Relaxed structures: W2Cr

Films of W2Cr were cut with (001), (100), (110) or (101) faces. Each has the bulk's composition, and bare surfaces. Indices refer to the conventional cell of the ordered crystal (I4/mmm). On the cubic axes of the simpler crystal in which Cr and W aren't told apart, (001) is of the type {100}, (100) is of the type {100}, (110) is of the type {110} and (101) is of the type {310}. The in-plane lattice was held at the bulk's, and all atoms relaxed.

W2Cr (I4/mmm), relaxed in r2SCAN:
{"group": "I4/mmm", "cell": {"a": 3.073, "c": 9.193}, "sites": [["Cr", "2a", 0, 0, 0], ["W", "4e", 0, 0, 0.3383]]}

W2Cr (I4/mmm), relaxed in PBEsol:
{"group": "I4/mmm", "cell": {"a": 3.057, "c": 9.153}, "sites": [["Cr", "2a", 0, 0, 0], ["W", "4e", 0, 0, 0.3382]]}

The (001) surface of W2Cr (I4/mmm), 13.7 Å film, relaxed in r2SCAN:
9
Lattice="3.073 0 0 0 3.073 0 0 0 25.1159" pbc="T T F"
W 0 0 6.628
Cr 1.537 1.537 7.946
W 0 0 9.453
W 1.537 1.537 11.077
Cr 0 0 12.558
W 1.537 1.537 14.039
W 0 0 15.663
Cr 1.537 1.537 17.17
W 0 0 18.488

The (001) surface of W2Cr (I4/mmm), 13.7 Å film, relaxed in PBEsol:
9
Lattice="3.057 0 0 0 3.057 0 0 0 25.1159" pbc="T T F"
W 0 0 6.649
Cr 1.528 1.528 7.962
W 0 0 9.467
W 1.528 1.528 11.084
Cr 0 0 12.558
W 1.528 1.528 14.032
W 0 0 15.649
Cr 1.528 1.528 17.154
W 0 0 18.467

The (100) surface of W2Cr (I4/mmm), 7.6 Å film, spin-polarized, relaxed in r2SCAN:
15
Lattice="9.1936 0 0 0 3.073 0 0 0 19.1139" pbc="T T F"
Cr 4.597 1.537 6.423
W 1.346 1.537 6.607
W 7.848 1.537 6.607
W 3.061 0 7.972
W 6.133 0 7.972
Cr 0 0 8.078
W 1.516 1.537 9.557
Cr 4.597 1.537 9.557
W 7.678 1.537 9.557
Cr 0 0 11.035
W 3.061 0 11.142
W 6.133 0 11.142
W 1.346 1.537 12.506
W 7.848 1.537 12.506
Cr 4.597 1.537 12.691

The (100) surface of W2Cr (I4/mmm), 7.6 Å film, spin-polarized, relaxed in PBEsol:
15
Lattice="9.1534 0 0 0 3.057 0 0 0 19.1139" pbc="T T F"
W 1.31 1.528 6.608
W 7.844 1.528 6.608
Cr 4.577 1.528 6.657
W 3.069 0 7.989
W 6.084 0 7.989
Cr 0 0 8.093
W 1.508 1.528 9.557
Cr 4.577 1.528 9.557
W 7.646 1.528 9.557
Cr 0 0 11.021
W 3.069 0 11.125
W 6.084 0 11.125
W 1.31 1.528 12.506
Cr 4.577 1.528 12.457
W 7.844 1.528 12.506

The (110) surface of W2Cr (I4/mmm), 10.8 Å film, relaxed in r2SCAN:
15
Lattice="4.3459 0 0 -2.173 4.5968 0 0 0 21.6464" pbc="T T F"
W 0 1.481 6.524
W 2.173 3.115 6.524
Cr 2.173 0 6.651
W 2.173 1.494 8.641
W 0 3.103 8.641
Cr 0 0 8.652
Cr 2.173 0 10.823
W 0 1.489 10.823
W 2.173 3.108 10.823
Cr 0 0 12.994
W 2.173 1.494 13.006
W 0 3.103 13.006
Cr 2.173 0 14.995
W 0 1.481 15.123
W 2.173 3.115 15.123

The (110) surface of W2Cr (I4/mmm), 10.8 Å film, relaxed in PBEsol:
15
Lattice="4.3232 0 0 -2.1616 4.5767 0 0 0 21.6464" pbc="T T F"
W 0 1.473 6.541
W 2.162 3.103 6.541
Cr 2.162 0 6.675
Cr 0 0 8.668
W 2.162 1.49 8.653
W 0 3.087 8.653
Cr 2.162 0 10.823
W 0 1.485 10.823
W 2.162 3.092 10.823
Cr 0 0 12.979
W 2.162 1.49 12.994
W 0 3.087 12.994
Cr 2.162 0 14.971
W 0 1.473 15.106
W 2.162 3.103 15.106

The (101) surface of W2Cr (I4/mmm), 11.6 Å film, relaxed in r2SCAN:
12
Lattice="3.073 0 0 -1.5365 4.8468 0 0 0 23.6597" pbc="T T F"
W 1.537 0.787 6.649
Cr 1.537 3.959 7.53
W 0 1.978 8.389
W 0 4.794 9.41
Cr 1.537 2.884 10.375
W 0 1.006 11.356
W 0 3.824 12.303
Cr 1.537 1.947 13.284
W 0 0.036 14.249
W 0 2.852 15.27
Cr 1.537 0.871 16.13
W 1.537 4.043 17.011

The (101) surface of W2Cr (I4/mmm), 11.6 Å film, relaxed in PBEsol:
12
Lattice="3.057 0 0 -1.5285 4.8252 0 0 0 23.6597" pbc="T T F"
W 1.528 0.795 6.668
Cr 1.528 3.947 7.542
W 0 1.976 8.414
W 0 4.778 9.419
Cr 1.528 2.869 10.378
W 0 1 11.361
W 0 3.809 12.299
Cr 1.528 1.94 13.282
W 0 0.03 14.24
W 0 2.832 15.246
Cr 1.528 0.862 16.118
W 1.528 4.014 16.991
